Relaxed structures: BaZn2GeSi

In BaZn2GeSi, every Si atom was replaced by Al, Ga or As. Each began in the structure of BaZn2GeSi, and the atoms and the lattice relaxed within its symmetry.

BaZn2GeSi (I4mm), relaxed in vdW-DF3-opt2 (Quantum ESPRESSO):
{"group": "I4mm", "cell": {"a": 4.515, "c": 10.207}, "sites": [["Ba", "2a", 0, 0, 0.0013], ["Ge", "2a", 0, 0, 0.6196], ["Si", "2a", 0, 0, 0.3743], ["Zn", "4b", 0, 0.5, 0.2524]]}

BaZn2GeSi (I4mm), relaxed in LDA (GPAW):
{"group": "I4mm", "cell": {"a": 4.428, "c": 10.053}, "sites": [["Ba", "2a", 0, 0, 0.001], ["Ge", "2a", 0, 0, 0.6206], ["Si", "2a", 0, 0, 0.3738], ["Zn", "4b", 0, 0.5, 0.2523]]}

BaZn2GeSi (I4mm), relaxed in HSE06 (our DFT code):
{"group": "I4mm", "cell": {"a": 4.507, "c": 10.447}, "sites": [["Ba", "2a", 0, 0, 0.0008], ["Ge", "2a", 0, 0, 0.6181], ["Si", "2a", 0, 0, 0.3774], ["Zn", "4b", 0, 0.5, 0.2519]]}

BaZn2GeAl (I4mm), relaxed in PBEsol (our DFT code):
{"group": "I4mm", "cell": {"a": 4.443, "c": 10.768}, "sites": [["Al", "2a", 0, 0, 0.3777], ["Ba", "2a", 0, 0, 0.001], ["Ge", "2a", 0, 0, 0.6198], ["Zn", "4b", 0, 0.5, 0.2508]]}

BaZn2GeAl (I4mm), relaxed in vdW-DF3-opt2 (Quantum ESPRESSO):
{"group": "I4mm", "cell": {"a": 4.491, "c": 10.774}, "sites": [["Al", "2a", 0, 0, 0.3767], ["Ba", "2a", 0, 0, 0.001], ["Ge", "2a", 0, 0, 0.6189], ["Zn", "4b", 0, 0.5, 0.2517]]}

BaZn2GeAl (I4mm), relaxed in LDA (GPAW):
{"group": "I4mm", "cell": {"a": 4.4, "c": 10.622}, "sites": [["Al", "2a", 0, 0, 0.3767], ["Ba", "2a", 0, 0, 0.0007], ["Ge", "2a", 0, 0, 0.621], ["Zn", "4b", 0, 0.5, 0.2508]]}

BaZn2GeAl (I4mm), relaxed in HSE06 (our DFT code):
{"group": "I4mm", "cell": {"a": 4.503, "c": 10.994}, "sites": [["Al", "2a", 0, 0, 0.3803], ["Ba", "2a", 0, 0, 0.0011], ["Ge", "2a", 0, 0, 0.6182], ["Zn", "4b", 0, 0.5, 0.2502]]}

BaZn2GeGa (I4mm), relaxed in vdW-DF3-opt2 (Quantum ESPRESSO):
{"group": "I4mm", "cell": {"a": 4.463, "c": 10.77}, "sites": [["Ba", "2a", 0, 0, 0], ["Ga", "2a", 0, 0, 0.3766], ["Ge", "2a", 0, 0, 0.62], ["Zn", "4b", 0, 0.5, 0.2517]]}

BaZn2GeGa (I4mm), relaxed in LDA (GPAW):
{"group": "I4mm", "cell": {"a": 4.375, "c": 10.587}, "sites": [["Ba", "2a", 0, 0, 0.9999], ["Ga", "2a", 0, 0, 0.3762], ["Ge", "2a", 0, 0, 0.6213], ["Zn", "4b", 0, 0.5, 0.2513]]}

BaZn2GeGa (I4mm), relaxed in r2SCAN (our DFT code):
{"group": "I4mm", "cell": {"a": 4.471, "c": 10.836}, "sites": [["Ba", "2a", 0, 0, 0.0002], ["Ga", "2a", 0, 0, 0.3768], ["Ge", "2a", 0, 0, 0.62], ["Zn", "4b", 0, 0.5, 0.2515]]}

BaZn2GeGa (I4mm), relaxed in HSE06 (our DFT code):
{"group": "I4mm", "cell": {"a": 4.483, "c": 10.963}, "sites": [["Ba", "2a", 0, 0, 0.0009], ["Ga", "2a", 0, 0, 0.3791], ["Ge", "2a", 0, 0, 0.6182], ["Zn", "4b", 0, 0.5, 0.2509]]}

BaZn2GeAs (I4mm), unstable to distortion according to a learned potential, relaxed in vdW-DF3-opt2 (Quantum ESPRESSO):
{"group": "I4mm", "cell": {"a": 4.31, "c": 11.926}, "sites": [["As", "2a", 0, 0, 0.3761], ["Ba", "2a", 0, 0, 0.0008], ["Ge", "2a", 0, 0, 0.6316], ["Zn", "4b", 0, 0.5, 0.2457]]}

BaZn2GeAs (I4mm), unstable to distortion according to a learned potential, relaxed in LDA (GPAW):
{"group": "I4mm", "cell": {"a": 4.23, "c": 11.673}, "sites": [["As", "2a", 0, 0, 0.3749], ["Ba", "2a", 0, 0, 0.0008], ["Ge", "2a", 0, 0, 0.6316], ["Zn", "4b", 0, 0.5, 0.2464]]}

BaZn2GeAs (I4mm), unstable to distortion according to a learned potential, relaxed in HSE06 (our DFT code):
{"group": "I4mm", "cell": {"a": 4.334, "c": 12.052}, "sites": [["As", "2a", 0, 0, 0.3757], ["Ba", "2a", 0, 0, 0.9999], ["Ge", "2a", 0, 0, 0.6326], ["Zn", "4b", 0, 0.5, 0.2459]]}

BaZn2GeAl (I4mm), held on the lattice of BaZn2GeSi, relaxed in PBEsol (our DFT code):
{"group": "I4mm", "cell": {"a": 4.472, "c": 10.145}, "sites": [["Al", "2a", 0, 0, 0.3759], ["Ba", "2a", 0, 0, 0.9992], ["Ge", "2a", 0, 0, 0.6226], ["Zn", "4b", 0, 0.5, 0.2511]]}

BaZn2GeAl (I4mm), held on the lattice of BaZn2GeSi, relaxed in vdW-DF3-opt2 (Quantum ESPRESSO):
{"group": "I4mm", "cell": {"a": 4.515, "c": 10.209}, "sites": [["Al", "2a", 0, 0, 0.3751], ["Ba", "2a", 0, 0, 0.9994], ["Ge", "2a", 0, 0, 0.6215], ["Zn", "4b", 0, 0.5, 0.252]]}

BaZn2GeAl (I4mm), held on the lattice of BaZn2GeSi, relaxed in LDA (GPAW):
{"group": "I4mm", "cell": {"a": 4.428, "c": 10.054}, "sites": [["Al", "2a", 0, 0, 0.3751], ["Ba", "2a", 0, 0, 0.9992], ["Ge", "2a", 0, 0, 0.6235], ["Zn", "4b", 0, 0.5, 0.2511]]}

BaZn2GeAl (I4mm), held on the lattice of BaZn2GeSi, relaxed in r2SCAN (our DFT code):
{"group": "I4mm", "cell": {"a": 4.52, "c": 10.266}, "sites": [["Al", "2a", 0, 0, 0.376], ["Ba", "2a", 0, 0, 0.9992], ["Ge", "2a", 0, 0, 0.6218], ["Zn", "4b", 0, 0.5, 0.2515]]}

BaZn2GeAl (I4mm), held on the lattice of BaZn2GeSi, relaxed in HSE06 (our DFT code):
{"group": "I4mm", "cell": {"a": 4.508, "c": 10.441}, "sites": [["Al", "2a", 0, 0, 0.3791], ["Ba", "2a", 0, 0, 0.9992], ["Ge", "2a", 0, 0, 0.6203], ["Zn", "4b", 0, 0.5, 0.2507]]}
